Relaxed structures: Rh

Films of Rh with (110) faces were cut to different thicknesses. Each has the bulk's composition, and bare surfaces. The in-plane lattice was held at the bulk's, and all atoms relaxed.

The (110) surface of Rh (Fm-3m), 4.0 Å film, relaxed in PBEsol (VASP):
3
Lattice="2.6725 0 0 0 3.7795 0 0 0 15.6749" pbc="T T F"
Rh 1.336 1.89 6.607
Rh 0 0 7.837
Rh 1.336 1.89 9.068

The (110) surface of Rh (Fm-3m), 6.7 Å film, relaxed in PBEsol (VASP):
5
Lattice="2.6725 0 0 0 3.7795 0 0 0 18.3499" pbc="T T F"
Rh 1.336 1.89 6.617
Rh 0 0 7.793
Rh 1.336 1.89 9.175
Rh 0 0 10.557
Rh 1.336 1.89 11.733
